Ba2Au2Sn (C2/c)

The starting structure is a calculated one from the Alexandria database (agm002320168).

How was it computed?
r2SCAN: meta-GGA DFT (our DFT code), gave the structure
PBEsol: plane-wave DFT (our DFT code), relaxed for itself
SevenNet-0: machine-learned potential, relaxed for itself

Computing times, on virtual CPUs of a shared Intel Xeon server
Method | k-points | One run
r2SCAN (our DFT code) | 6×6×4 | 2.8 min on 2 CPUs
r2SCAN (VASP) | 6×6×4 | not given
PBEsol (our DFT code) | 6×6×4 | 3.6 min on 1 CPU
r2SCAN+rVV10 (our DFT code) | 6×6×4 | 3.5 min on 1 CPU
HSE06 (our DFT code) | 6×6×4 | 3.1 min on 8 CPUs
HISS (our DFT code) | 6×6×4 | 3.4 min on 8 CPUs
SevenNet-0 | n/a | under 1 s on 1 CPU
One run is the wall time to compute the 10-atom cell from scratch, at fixed geometry with those k-points, plus any analysis of its bands, orbitals and charges, which differs between methods.

The density of states is a broadened average over interpolated bands, and can be 20% or more from the value at the Fermi level itself.

Where are the atoms?
The crystal is monoclinic (C2/c). Its primitive cell in POSCAR format:
Ba2Au2Sn
1.0
5.5714 -3.1287 -0.0224
5.5714 3.1287 -0.0224
-2.4332 0 8.6893
Sn Ba Au
2 4 4
Direct
0.3431 0.6569 0.75
0.6569 0.3431 0.25
0.0028 0.2957 0.6491
0.9972 0.7043 0.3509
0.7043 0.9972 0.8509
0.2957 0.0028 0.1491
0.7694 0.508 0.9876
0.2306 0.492 0.0124
0.492 0.2306 0.5124
0.508 0.7694 0.4876

What does the calculation predict?
Property | Method and value
Formation energy (eV/atom) | r2SCAN gives −0.793, PBEsol gives −0.723, SevenNet-0 gives −0.784
Volume per atom (Å³) | r2SCAN gives 30.26, PBEsol gives 28.83, SevenNet-0 gives 31.62
Bulk modulus (GPa) | PBEsol gives 47, SevenNet-0 gives 33
Density of states at E_F (states/eV per atom) | r2SCAN gives 0.25, PBEsol gives 0.34
Shear modulus (GPa) | PBEsol gives 19, SevenNet-0 gives 12
Debye temperature from elasticity (K) | PBEsol gives 156, SevenNet-0 gives 127

It has no band gap in r2SCAN. It has none in HSE06 or HISS either.

What is known of its stability?
At 0 K, PBEsol finds no imaginary vibration at the zone centre.